Computed properties of NbWTa2S6Se2 (Pm)

This crystal was built from WMoS3Se (Pm; itself made from WS2 by substitution) by replacing Mo by Ta, then replacing 50% of the W by Nb in an ordered pattern.

Method
VASP relaxed the cell in PBE+D3(BJ), with PBE PAW potentials (S, Se, Nb_sv, Ta_pv, W_sv), a 450 eV cutoff, Gaussian smearing of 0.1 eV.

Computing times, on virtual CPUs of a shared server
Method | k-points | One run
PBE+D3(BJ) (VASP) | 6×10×3 | 3.1 min on 4 CPUs
r2SCAN (VASP) | 6×10×3 | 4.6 min on 6 CPUs
One run is the wall time to compute the 12-atom cell from scratch, at fixed geometry with those k-points, plus any analysis of its bands, orbitals and charges, which differs between methods.

The density of states is a broadened average over interpolated bands, and can be 20% or more from the value at the Fermi level itself. The formation energy's elemental references include the S8 molecule.

Properties
Method | Formation energy (eV/atom) | Volume per atom (Å³) | Density of states within 0.4 eV of E_F (states/eV per atom)
PBE+D3(BJ) | −1.011 | 19.16 | 0.53

It has no band gap in PBE+D3(BJ).

Stability
Its PBE+D3(BJ) energy of mixing from WTaS3Se and NbTaS3Se in the Pm structure is +4 meV/atom.

Structure
The crystal is monoclinic (Pm). Its primitive cell in extended XYZ format, in Å:
12
Lattice="5.7062 0 0.0017 0 3.2919 0 0.0036 0 12.2421" pbc="T T T"
S 0.983 1.646 7.656
S 0.985 1.646 10.711
S 4.753 1.646 4.6
S 3.786 0 7.628
S 1.906 0 1.507
S 3.781 0 10.732
Se 4.756 1.646 1.319
Se 1.895 0 4.822
Ta 4.742 1.646 9.181
Ta 3.788 0 3.069
Nb 0.965 1.646 3.055
W 1.919 0 9.181